TaNb2WC4 (R3m)

The starting structure is that of TaC (Fm-3m), with 1/2 of the Ta replaced by Nb and 1/4 of the Ta replaced by W in one ordered arrangement.

How was it computed?
PBE: plane-wave DFT (VASP), gave the structure
PET-OMAD-S: machine-learned potential, relaxed for itself

Computing times, on virtual CPUs of a shared server
Method | k-points | One run
PBE (VASP) | 14×14×14 | 3 min on 6 CPUs
LAK (VASP) | 14×14×14 | 5.4 min on 12 CPUs
PET-OMAD-S | n/a | under 1 s on 1 CPU
One run is the wall time to compute the 8-atom cell from scratch, at fixed geometry with those k-points, plus any analysis of its bands, orbitals and charges, which differs between methods.

The density of states is a broadened average over interpolated bands, and can be 20% or more from the value at the Fermi level itself. The formation energy's elemental references include diamond-cubic C.

Where are the atoms?
The crystal is trigonal (R3m). Its primitive cell in extended XYZ format, in Å:
8
Lattice="-3.1517 0 0 1.5759 -2.7295 0 1.5759 0.9098 10.2792" pbc="T T T"
C 0 0 3.816
C 0 -1.82 6.388
C 1.576 -0.91 9.016
C -1.576 -0.91 1.341
Nb 0 0 0.007
Nb 0 0 7.72
Ta -1.576 -0.91 5.114
W 0 -1.82 2.575

What is known of its stability?
At 0 K, PET-OMAD-S finds it unstable, with imaginary vibration in a supercell of 32 atoms (down to 116i cm⁻¹).

What does the calculation predict?
Property | PBE | PET-OMAD-S
Formation energy (eV/atom) | −0.423 | −0.442
Volume per atom (Å³) | 11.05 | 10.82
Bulk modulus (GPa) | n/a | 300
Density of states at E_F (states/eV per atom) | 0.36 | n/a

It has no band gap in PBE.